Computed properties of Co8AlB3 (P422)

Co8AlB3 was built from Co2B (I4/mcm) by replacing 25% of the B by Al in an ordered pattern.

Method
The geometry is from r2SCAN (VASP, 520 eV cutoff) under symmetry constraints. Values from PBEsol (VASP) and the machine-learned potential MACE-MPA-0 follow a separate relaxation.

Computing times, on virtual CPUs of a shared Intel Xeon server
Method | k-points | One run
r2SCAN (VASP) | 7×6×6 | not given
r2SCAN (GPAW) | 7×6×6 | 3.2 min on 8 CPUs
PBEsol (VASP) | 7×6×6 | not given
OFR2 (VASP) | 7×6×6 | not given
MACE-MPA-0 | n/a | under 1 s on 1 CPU
PBEsol+DMFT (w2dynamics) | 10×8×8 | not given
One run is the wall time to compute the 12-atom cell from scratch, at fixed geometry with those k-points, plus any analysis of its bands, orbitals and charges, which differs between methods. DMFT's k-points and times are for primitive cells, which can have fewer atoms, and one run covers its bands and all the iterations of its loop.

r2SCAN tends to overstate a metal's moments. Bulk Co8AlB3 was computed with parallel spins. At its relaxed geometry under PBEsol, one antiparallel start ends about 60 meV per magnetic atom higher, and no other order was tried. That test may not hold for r2SCAN, which finds much larger moments.

Structure
The crystal is tetragonal (P422). Its primitive cell in POSCAR format:
Co8AlB3
1.0
0 0 -4.3991
0 5.0662 0
5.0662 0 0
Al B Co
1 3 8
Direct
0.75 0 0
0.25 0.5 0.5
0.25 0 0
0.75 0.5 0.5
0.0117 0.653 0.1774
0.4883 0.1774 0.653
0.4883 0.8226 0.347
0.0117 0.347 0.8226
0.0117 0.1774 0.347
0.4883 0.653 0.8226
0.4883 0.347 0.1774
0.0117 0.8226 0.653

Properties
Property | Method and value
Formation energy (eV/atom) | r2SCAN gives −0.093, PBEsol gives −0.174, MACE-MPA-0 gives −0.139
Spin moment per atom (μB) | r2SCAN gives 0.91, PBEsol gives 0.62
Volume per atom (Å³) | r2SCAN gives 9.41, PBEsol gives 9.14, MACE-MPA-0 gives 9.49
Bulk modulus (GPa) | MACE-MPA-0 gives 221

It has no band gap in r2SCAN, and the states at the Fermi level are mainly Co d. Dynamical mean-field theory (PBEsol+DMFT in w2dynamics; U = 7.3 eV and J = 0.88 eV on Co d) describes the paramagnet at 600 K. Such results depend on U and J. The paramagnet is a Fermi liquid. It has a mass enhancement of 1.8 and no large unscreened d moment.

Stability
At 0 K, MACE-MPA-0 finds no imaginary vibration at the zone centre. Its r2SCAN energy of mixing from Co2B and Co2Al in the I4/mcm structure is +52 meV/atom.